Magnetic moments of Zn4Co6O13 (Fmm2)

The starting structure is that of Ca4Al6O13 (I-43m), with Al replaced by Co, and Ca replaced by Zn.

VASP relaxed the atoms and the lattice in PBE+U, with PBE PAW potentials (O, Co, Zn), a 520 eV cutoff, Gaussian smearing of 0.05 eV, U = 3.32 eV on Co d and 4×4×4 k-points along the computed cell's own vectors. r2SCAN was run once at that geometry, with no U, from the same starting spins. The spins are collinear and spin–orbit coupling is left out, so no moment has an orbital part. An atom's moment is the part within a sphere round it, so the atoms' moments needn't add up to the cell's. In a test, such moments on V to Ni lay typically 0.2 to 0.4 μB from measured ordered moments. In a test, a search of spin orders like the one below ended with antiparallel spins for three in four known antiferromagnets, and with parallel ones for seven in eight ferromagnets.

Computing times, on virtual CPUs of a shared server
Method | k-points | Work | Runs | Total CPU time
PBE+U (VASP) | 4×4×4 | 1 cell of 23 atoms, relaxed | 18 | 13 h
r2SCAN (VASP) | 4×4×4 | 1 cell of 23 atoms, fixed geometry | 1 | 4 h
A total includes any relaxation, mostly from another method's geometry, and further runs for band edges, spin states, other properties or references, whose cells and meshes can differ.

The PBE+U formation energy is against the pure elements, each relaxed by the same method but with no U on Co. It includes the fitted corrections of Wang et al. (2021) that the Materials Project uses: −0.687 eV for each O and −1.638 eV for each Co. In a test on known compounds, such values lay typically 0.05 eV per atom from measured enthalpies, and over 0.18 in one case of ten. It doesn't show whether the crystal is stable against other compounds.

The crystal is orthorhombic (Fmm2). Its 23-atom cell in fractional coordinates:
a, b, c = 7.377, 7.377, 7.382 Å; α, β, γ = 109.51°, 109.51°, 109.37°
O 0.9979 0.9979 0
O 0.4931 0.2423 0.493
O 0.7549 0.2535 0.2524
O 0.2514 0.2514 0.7577
O 0.7474 0.5046 0
O 0.0011 0.5025 0.7476
O 0.0001 0.7493 0.507
O 0.2423 0.4931 0.493
O 0.4937 0.4937 0.2423
O 0.5046 0.7474 0
O 0.2535 0.7549 0.2524
O 0.5025 0.0011 0.7476
O 0.7493 0.0001 0.507
Co 0.7488 0.2488 0.5
Co 0.7525 0.5076 0.2534
Co 0.2542 0.4991 0.7466
Co 0.5076 0.7525 0.2534
Co 0.4991 0.2542 0.7466
Co 0.2488 0.7488 0.5
Zn 0.0025 0.7159 0
Zn 0.7159 0.0025 0
Zn 0.0019 0.0019 0.7252
Zn 0.2767 0.2767 0.2748

Spin moments in μB, in the same order of atoms:
PBE+U: 0.00 −0.03 0.33 0.00 0.00 0.33 0.03 0.03 0.00 0.00 −0.33 −0.33 −0.03 2.94 2.91 2.91 −2.91 −2.91 −2.94 0.00 0.00 0.00 0.00
r2SCAN: 0.00 −0.04 0.37 0.00 0.00 0.37 0.04 0.04 0.00 0.00 −0.37 −0.37 −0.04 2.84 2.82 2.82 −2.82 −2.82 −2.85 0.00 0.00 0.00 0.00

Property | Method and value
Net spin moment of the 23-atom cell | PBE+U gives 0.00 μB, r2SCAN gives 0.00 μB
Formation energy | PBE+U gives −1.331 eV/atom
Volume | PBE+U gives 13.45 Å³ per atom

In PBE+U the state given has antiparallel spins that cancel, and a gap at the computed k-points. Its spins started with sizes of 0.6 μB on Co. The crystal was first relaxed from a start with parallel spins, and two other patterns of signs were then tried at that geometry. The lower lay 119 meV per atom of Co below the first state, so it was relaxed in its turn and is the one given. The first had parallel spins, with a net moment of 24.00 μB for this cell. An order that wasn't tried may lie lower. The relaxation kept the symmetry of the atoms and their starting spins. Any distortions of under 0.02 Å were then averaged out. The crystal started in the space group I-43m and ended in Fmm2. That change may belong to this one state at 0 K, and need not be seen in a sample.